Computed properties of WV3C4 (P-3m1)

WV3C4 was built from WMo3N4 (P-3m1; itself made from MoN by substitution) by replacing Mo by V, then replacing N by C.

The geometry is from PBEsol (VASP, 520 eV cutoff) under symmetry constraints. Values from the machine-learned potential PET-MAD-S 1.6 follow a separate relaxation.

Computing times, on virtual CPUs of a shared server
Method | k-points | One run
PBEsol (VASP) | 16×16×4 | 3.2 min on 1 CPU
PET-MAD-S 1.6 | n/a | under 1 s on 1 CPU
One run is the wall time to compute the 8-atom cell from scratch, at fixed geometry with those k-points, plus any analysis of its bands, orbitals and charges, which differs between methods.

The density of states is a broadened average over interpolated bands, and can be 20% or more from the value at the Fermi level itself. The formation energy's elemental references include diamond-cubic C.

The crystal is trigonal (P-3m1). Its primitive cell in JSON:
{"lattice_angstrom": [[1.4283, -2.4739, 0.0], [1.4283, 2.4739, 0.0], [0.0, 0.0, 10.6831]], "species": ["C", "C", "C", "C", "V", "V", "V", "W"], "fractional": [[0.6667, 0.3333, 0.3661], [0.3333, 0.6667, 0.6339], [0.3333, 0.6667, 0.8815], [0.6667, 0.3333, 0.1185], [0.0, 0.0, 0.2417], [0.0, 0.0, 0.7583], [0.0, 0.0, 0.0], [0.0, 0.0, 0.5]]}

At 0 K, PET-MAD-S 1.6 finds no imaginary vibration in a supercell of 32 atoms.

Method | Formation energy (eV/atom) | Volume per atom (Å³) | Bulk modulus (GPa) | Density of states at E_F (states/eV per atom)
PBEsol | −0.156 | 9.44 | n/a | 0.84
PET-MAD-S 1.6 | −0.278 | 9.52 | 257 | n/a

It has no band gap in PBEsol, and the states at the Fermi level are mainly V d.